Monoclinic Ti3In2Se6 from first principles

The starting structure is a calculated one from the Alexandria database (agm005598634).

Structure relaxed by r2SCAN in our DFT code. Also run on that structure: the hybrid HSE06 (our DFT code). Relaxed separately: PBEsol (our DFT code) and the machine-learned potential MACE-MPA-0.

Computing times, on virtual CPUs of a shared AMD EPYC server
Method | k-points | One run
r2SCAN (our DFT code) | 6×6×4 | 2 min on 1 CPU
r2SCAN (VASP) | 6×6×4 | not given
PBEsol (our DFT code) | 6×6×4 | 75 s on 1 CPU
r2SCAN (our DFT code, second run) | 6×6×4 | 77 s on 1 CPU
HSE06 (our DFT code) | 6×6×4 | 82 s on 8 CPUs
MACE-MPA-0 | n/a | under 1 s on 1 CPU
One run is the wall time to compute the 11-atom cell from scratch, at fixed geometry with those k-points, plus any analysis of its bands, orbitals and charges, which differs between methods.

HSE06 tends to make a metal's bands too wide and its moments too large, so a GGA is often nearer to measurement. The density of states is a broadened average over interpolated bands, and can be 20% or more from the value at the Fermi level itself.

The crystal is monoclinic (C2/m). Its primitive cell in fractional coordinates:
a, b, c = 6.276, 6.276, 8.033 Å; α, β, γ = 97.54°, 97.54°, 120.04°
Ti 0 0 0.5
Ti 0.6695 0.3305 0.5
Ti 0.3305 0.6695 0.5
Se 0.2684 0.2684 0.3043
Se 0.7316 0.7316 0.6957
Se 0.0673 0.3997 0.6973
Se 0.9327 0.6003 0.3027
Se 0.6003 0.9327 0.3027
Se 0.3997 0.0673 0.6973
In 0.8344 0.1656 0
In 0.1656 0.8344 0

Formation energy (eV/atom): r2SCAN gives −1.057, PBEsol gives −0.935, MACE-MPA-0 gives −0.936
Volume per atom (Å³): r2SCAN gives 24.03, PBEsol gives 22.72, MACE-MPA-0 gives 23.80
Bulk modulus (GPa): PBEsol gives 45, MACE-MPA-0 gives 30
Density of states within 0.4 eV of E_F (states/eV per atom): r2SCAN gives 0.63, HSE06 gives 0.49, PBEsol gives 0.57
Shear modulus (GPa): PBEsol gives 28, MACE-MPA-0 gives 21
Debye temperature from elasticity (K): PBEsol gives 258, MACE-MPA-0 gives 228

It has no band gap in r2SCAN, and the states at the Fermi level are mainly Ti d. It has none in HSE06 either.

At 0 K, PBEsol finds no imaginary vibration at the zone centre.